Computed properties of La2OIBr (C2/m)

La2OIBr was derived from Y2OBr2 (C2/m) by replacing 50% of the Br by I in an ordered pattern, then replacing Y by La.

Method
We optimised the atoms and lattice with plane-wave r2SCAN+D3(BJ) in VASP, keeping the symmetry. For comparison we relaxed it with rev-vdW-DF2 (VASP).

Computing times, on virtual CPUs of a shared Intel Xeon server
Method | k-points | One run
r2SCAN+D3(BJ) (VASP) | 8×5×8 | 8.8 min on 12 CPUs
rev-vdW-DF2 (VASP) | 8×5×8 | 2.7 min on 16 CPUs
One run is the wall time to compute the 10-atom cell from scratch, at fixed geometry with those k-points, plus any analysis of its bands, orbitals and charges, which differs between methods.

The formation energy's elemental references include the Br2 molecule and the I2 molecule. The density of states is a broadened average over interpolated bands, and can be 20% or more from the value at the Fermi level itself.

Structure
data_La2OIBr
_symmetry_space_group_name_H-M 'C2/m'
_symmetry_Int_Tables_number 12
_cell_length_a 21.25
_cell_length_b 4.227
_cell_length_c 7.219
_cell_angle_alpha 90
_cell_angle_beta 95.04
_cell_angle_gamma 90
loop_
_atom_site_label
_atom_site_fract_x
_atom_site_fract_y
_atom_site_fract_z
O1 0.2073 0 0.0738
I1 0.0774 0 0.7017
Br1 0.5797 0 0.1966
La1 0.1713 0 0.3703
La2 0.3185 0 0.0836

Properties
Formation energy (eV/atom): r2SCAN+D3(BJ) gives −2.499, rev-vdW-DF2 gives −2.344
Volume per atom (Å³): r2SCAN+D3(BJ) gives 32.30, rev-vdW-DF2 gives 31.90
Density of states at E_F (states/eV per atom): r2SCAN+D3(BJ) gives 0.88, rev-vdW-DF2 gives 0.99

It has no band gap in r2SCAN+D3(BJ), and the states at the Fermi level are mainly La d. The hybrid HSE06+D3(BJ) in the program VASP has no result, as it failed a test of convergence.